Relaxed structures: Hf2Zn3

Films of Hf2Zn3 with (001) faces were cut to different thicknesses. Each has the bulk's composition, and bare surfaces. The in-plane lattice was held at the bulk's, and all atoms relaxed.

Hf2Zn3 (Cmcm), relaxed in PBEsol:
{"group": "Cmcm", "cell": {"a": 3.152, "b": 25.535, "c": 4.183}, "sites": [["Hf", "4c", 0, 0.0731, 0.75], ["Hf", "4c", 0, 0.2163, 0.25], ["Zn", "4c", 0, 0.3281, 0.25], ["Zn", "4c", 0, 0.3804, 0.75], ["Zn", "4c", 0, 0.4762, 0.75]]}

The (001) surface of Hf2Zn3 (Cmcm), 4.2 Å film, relaxed in r2SCAN:
10
Lattice="12.8981 -0.0215 0 -0.3926 3.1795 0 0 0 15.0915" pbc="T T F"
Zn 9.618 1.188 6.016
Zn 12.332 1.523 5.963
Zn 3.888 2.094 6.584
Hf 7.042 2.483 6.717
Hf 1.637 0.202 7.281
Hf 10.868 2.956 7.81
Hf 5.463 0.675 8.375
Zn 8.618 1.064 8.508
Zn 0.174 1.635 9.128
Zn 2.888 1.971 9.076

The (001) surface of Hf2Zn3 (Cmcm), 4.2 Å film, relaxed in PBEsol:
10
Lattice="12.8648 0.0004 0 -0.3863 3.1284 0 0 0 15.0915" pbc="T T F"
Zn 9.585 1.183 6.006
Zn 12.311 1.52 5.962
Zn 3.864 2.065 6.567
Hf 7.029 2.456 6.727
Hf 1.641 0.203 7.286
Hf 10.838 2.926 7.805
Hf 5.449 0.673 8.364
Zn 8.615 1.064 8.525
Zn 0.167 1.609 9.129
Zn 2.893 1.945 9.086

The (001) surface of Hf2Zn3 (Cmcm), 6.3 Å film, relaxed in r2SCAN:
15
Lattice="12.8981 -0.0215 0 -0.3926 3.1795 0 0 0 17.183" pbc="T T F"
Zn 9.624 1.188 6.413
Zn 12.154 1.501 6.37
Zn 4.119 2.123 6.418
Hf 1.846 0.228 6.601
Hf 7.01 2.48 6.655
Hf 5.509 0.68 8.592
Zn 8.41 1.038 8.592
Zn 0.374 1.66 8.592
Zn 2.851 1.966 8.592
Hf 10.674 2.932 8.592
Hf 7.01 2.48 10.528
Hf 1.846 0.228 10.582
Zn 9.624 1.188 10.77
Zn 12.154 1.501 10.813
Zn 4.119 2.123 10.765

The (001) surface of Hf2Zn3 (Cmcm), 6.3 Å film, relaxed in PBEsol:
15
Lattice="12.8648 0.0004 0 -0.3863 3.1284 0 0 0 17.183" pbc="T T F"
Zn 9.601 1.185 6.403
Zn 12.122 1.497 6.366
Zn 4.121 2.097 6.424
Hf 1.831 0.226 6.608
Hf 6.991 2.451 6.666
Hf 5.51 0.68 8.592
Zn 8.404 1.038 8.592
Zn 0.368 1.634 8.592
Zn 2.85 1.94 8.592
Hf 10.646 2.903 8.592
Hf 6.991 2.451 10.517
Hf 1.831 0.226 10.575
Zn 9.601 1.185 10.78
Zn 12.122 1.497 10.817
Zn 4.121 2.097 10.759

The (001) surface of Hf2Zn3 (Cmcm), 8.4 Å film, relaxed in r2SCAN:
20
Lattice="12.8981 -0.0215 0 -0.3926 3.1795 0 0 0 19.2745" pbc="T T F"
Zn 12.161 1.502 6.336
Zn 9.595 1.185 6.39
Zn 4.086 2.119 6.425
Hf 1.862 0.23 6.58
Hf 6.982 2.476 6.635
Hf 5.48 0.677 8.55
Hf 10.657 2.93 8.48
Zn 8.339 1.03 8.613
Zn 0.388 1.662 8.596
Zn 2.815 1.962 8.641
Zn 9.691 1.197 10.633
Zn 12.117 1.496 10.679
Zn 4.167 2.128 10.662
Hf 7.026 2.481 10.725
Hf 1.849 0.228 10.794
Hf 5.523 0.682 12.64
Hf 10.643 2.928 12.694
Zn 8.419 1.04 12.85
Zn 0.345 1.657 12.939
Zn 2.91 1.973 12.885

The (001) surface of Hf2Zn3 (Cmcm), 8.4 Å film, relaxed in PBEsol:
20
Lattice="12.8648 0.0004 0 -0.3863 3.1284 0 0 0 19.2745" pbc="T T F"
Zn 12.123 1.497 6.33
Zn 9.564 1.181 6.379
Zn 4.079 2.092 6.434
Hf 1.848 0.228 6.587
Hf 6.956 2.447 6.659
Hf 10.634 2.901 8.464
Hf 5.476 0.676 8.557
Zn 8.332 1.029 8.62
Zn 0.387 1.636 8.598
Zn 2.805 1.934 8.641
Zn 9.673 1.194 10.634
Zn 12.092 1.493 10.677
Zn 4.147 2.1 10.654
Hf 7.003 2.453 10.718
Hf 1.845 0.228 10.81
Hf 5.522 0.682 12.616
Hf 10.631 2.901 12.687
Zn 8.399 1.037 12.841
Zn 0.356 1.632 12.944
Zn 2.915 1.948 12.895
